Relaxed structures: YAu

In YAu, every Au atom was replaced by Cu or Ag. Each began in the structure of YAu, and the atoms and the lattice relaxed within its symmetry.

YAu (Cmcm), relaxed in r2SCAN (our DFT code):
{"group": "Cmcm", "cell": {"a": 3.741, "b": 10.971, "c": 4.637}, "sites": [["Au", "4c", 0, 0.4125, 0.75], ["Y", "4c", 0, 0.1383, 0.75]]}

YAu (Cmcm), relaxed in SCAN+rVV10 (VASP):
{"group": "Cmcm", "cell": {"a": 3.728, "b": 10.841, "c": 4.588}, "sites": [["Au", "4c", 0, 0.4125, 0.75], ["Y", "4c", 0, 0.1373, 0.75]]}

YAu (Cmcm), relaxed in r2SCAN+SOC (our DFT code):
{"group": "Cmcm", "cell": {"a": 3.762, "b": 10.973, "c": 4.58}, "sites": [["Au", "4c", 0, 0.4128, 0.75], ["Y", "4c", 0, 0.1385, 0.75]]}

YAu (Cmcm), relaxed in HSE12s (our DFT code):
{"group": "Cmcm", "cell": {"a": 3.698, "b": 11.01, "c": 4.723}, "sites": [["Au", "4c", 0, 0.415, 0.75], ["Y", "4c", 0, 0.1385, 0.75]]}

YAu (Cmcm), relaxed in HSE06 (our DFT code):
{"group": "Cmcm", "cell": {"a": 3.683, "b": 11.01, "c": 4.718}, "sites": [["Au", "4c", 0, 0.415, 0.75], ["Y", "4c", 0, 0.1386, 0.75]]}

YAu (Cmcm), relaxed in optB88-vdW (CP2K):
{"group": "Cmcm", "cell": {"a": 3.747, "b": 10.975, "c": 4.641}, "sites": [["Au", "4c", 0, 0.4107, 0.75], ["Y", "4c", 0, 0.1383, 0.75]]}

YCu (Cmcm), relaxed in r2SCAN (our DFT code):
{"group": "Cmcm", "cell": {"a": 3.746, "b": 10.25, "c": 4.487}, "sites": [["Cu", "4c", 0, 0.4299, 0.75], ["Y", "4c", 0, 0.1393, 0.75]]}

YCu (Cmcm), relaxed in r2SCAN+SOC (our DFT code):
{"group": "Cmcm", "cell": {"a": 3.739, "b": 10.26, "c": 4.489}, "sites": [["Cu", "4c", 0, 0.4297, 0.75], ["Y", "4c", 0, 0.1392, 0.75]]}

YCu (Cmcm), relaxed in HSE06 (our DFT code):
{"group": "Cmcm", "cell": {"a": 3.764, "b": 10.141, "c": 4.62}, "sites": [["Cu", "4c", 0, 0.4295, 0.75], ["Y", "4c", 0, 0.1397, 0.75]]}

YCu (Cmcm), relaxed in optB88-vdW (CP2K):
{"group": "Cmcm", "cell": {"a": 3.726, "b": 10.331, "c": 4.488}, "sites": [["Cu", "4c", 0, 0.4255, 0.75], ["Y", "4c", 0, 0.1393, 0.75]]}

YAg (Cmcm), relaxed in r2SCAN (our DFT code):
{"group": "Cmcm", "cell": {"a": 3.742, "b": 10.99, "c": 4.793}, "sites": [["Ag", "4c", 0, 0.4202, 0.75], ["Y", "4c", 0, 0.141, 0.75]]}

YAg (Cmcm), relaxed in SCAN+rVV10 (VASP):
{"group": "Cmcm", "cell": {"a": 3.721, "b": 10.92, "c": 4.733}, "sites": [["Ag", "4c", 0, 0.4181, 0.75], ["Y", "4c", 0, 0.1394, 0.75]]}

YAg (Cmcm), relaxed in r2SCAN+SOC (our DFT code):
{"group": "Cmcm", "cell": {"a": 3.742, "b": 10.986, "c": 4.791}, "sites": [["Ag", "4c", 0, 0.4202, 0.75], ["Y", "4c", 0, 0.141, 0.75]]}

YAg (Cmcm), relaxed in HSE12s (our DFT code):
{"group": "Cmcm", "cell": {"a": 3.71, "b": 11.115, "c": 4.89}, "sites": [["Ag", "4c", 0, 0.4211, 0.75], ["Y", "4c", 0, 0.1416, 0.75]]}

YAg (Cmcm), relaxed in HSE06 (our DFT code):
{"group": "Cmcm", "cell": {"a": 3.675, "b": 11.109, "c": 4.891}, "sites": [["Ag", "4c", 0, 0.4209, 0.75], ["Y", "4c", 0, 0.141, 0.75]]}

YAg (Cmcm), relaxed in optB88-vdW (CP2K):
{"group": "Cmcm", "cell": {"a": 3.744, "b": 11.037, "c": 4.789}, "sites": [["Ag", "4c", 0, 0.4181, 0.75], ["Y", "4c", 0, 0.1419, 0.75]]}

YCu (Cmcm), held on the lattice of YAu, relaxed in r2SCAN (our DFT code):
{"group": "Cmcm", "cell": {"a": 3.741, "b": 10.971, "c": 4.637}, "sites": [["Cu", "4c", 0, 0.4308, 0.75], ["Y", "4c", 0, 0.1344, 0.75]]}

YCu (Cmcm), held on the lattice of YAu, relaxed in PBEsol (our DFT code):
{"group": "Cmcm", "cell": {"a": 3.693, "b": 10.844, "c": 4.607}, "sites": [["Cu", "4c", 0, 0.431, 0.75], ["Y", "4c", 0, 0.1356, 0.75]]}

YCu (Cmcm), held on the lattice of YAu, relaxed in r2SCAN+SOC (our DFT code):
{"group": "Cmcm", "cell": {"a": 3.762, "b": 10.973, "c": 4.58}, "sites": [["Cu", "4c", 0, 0.4314, 0.75], ["Y", "4c", 0, 0.1347, 0.75]]}

YCu (Cmcm), held on the lattice of YAu, relaxed in HSE06 (our DFT code):
{"group": "Cmcm", "cell": {"a": 3.683, "b": 11.01, "c": 4.718}, "sites": [["Cu", "4c", 0, 0.4296, 0.75], ["Y", "4c", 0, 0.1353, 0.75]]}

YCu (Cmcm), held on the lattice of YAu, relaxed in optB88-vdW (CP2K):
{"group": "Cmcm", "cell": {"a": 3.747, "b": 10.975, "c": 4.641}, "sites": [["Cu", "4c", 0, 0.4259, 0.75], ["Y", "4c", 0, 0.1359, 0.75]]}
